Relaxed structures: InN

In InN, one In atom in 18 was replaced by Zn, Ga or Cd. All runs used one cell of 36 atoms, in which the atoms and the lattice relaxed.

Zn substituting for In in InN (P63mc), 1 in 18, relaxed in PBE (VASP):
{"group": "R3m", "cell": {"a": 10.699, "c": 17.313}, "sites": [["In", "3a", 0, 0, 0.0555], ["In", "3a", 0, 0, 0.3894], ["In", "9b", 0.2194, 0.1097, 0.5569], ["In", "9b", 0.2202, 0.1101, 0.8861], ["In", "9b", 0.2221, 0.4442, 0.8891], ["In", "18c", 0.0032, 0.3363, 0.3889], ["N", "3a", 0, 0, 0.263], ["N", "3a", 0, 0, 0.6005], ["N", "3a", 0, 0, 0.9299], ["N", "9b", 0.2131, 0.1066, 0.7602], ["N", "9b", 0.2218, 0.4436, 0.0962], ["N", "9b", 0.2221, 0.111, 0.0962], ["N", "18c", 0.0011, 0.3339, 0.5956], ["Zn", "3a", 0, 0, 0.7209]]}

Ga substituting for In in InN (P63mc), 1 in 18, relaxed in PBE (VASP):
{"group": "R3m", "cell": {"a": 10.686, "c": 17.287}, "sites": [["Ga", "3a", 0, 0, 0.7211], ["In", "3a", 0, 0, 0.0557], ["In", "3a", 0, 0, 0.3888], ["In", "9b", 0.2193, 0.1097, 0.8864], ["In", "9b", 0.2199, 0.11, 0.5574], ["In", "9b", 0.2221, 0.4442, 0.8889], ["In", "18c", 0.0006, 0.3309, 0.722], ["N", "3a", 0, 0, 0.2627], ["N", "3a", 0, 0, 0.6049], ["N", "3a", 0, 0, 0.93], ["N", "9b", 0.2059, 0.103, 0.7587], ["N", "9b", 0.2221, 0.4442, 0.0967], ["N", "9b", 0.2222, 0.1111, 0.0962], ["N", "18c", 0.0015, 0.334, 0.5953]]}

Cd substituting for In in InN (P63mc), 1 in 18, spin-polarized, relaxed in PBE (VASP):
{"group": "R3m", "cell": {"a": 10.752, "c": 17.418}, "sites": [["Cd", "3a", 0, 0, 0.7211], ["In", "3a", 0, 0, 0.0554], ["In", "3a", 0, 0, 0.3896], ["In", "9b", 0.2219, 0.1109, 0.5548], ["In", "9b", 0.2221, 0.4441, 0.555], ["In", "9b", 0.2221, 0.1111, 0.2223], ["In", "18c", 0.0007, 0.3339, 0.3886], ["N", "3a", 0, 0, 0.263], ["N", "3a", 0, 0, 0.5905], ["N", "3a", 0, 0, 0.9296], ["N", "9b", 0.2184, 0.4369, 0.4308], ["N", "9b", 0.2217, 0.4435, 0.0952], ["N", "9b", 0.2221, 0.1111, 0.0961], ["N", "18c", 0.0001, 0.3332, 0.2627]]}
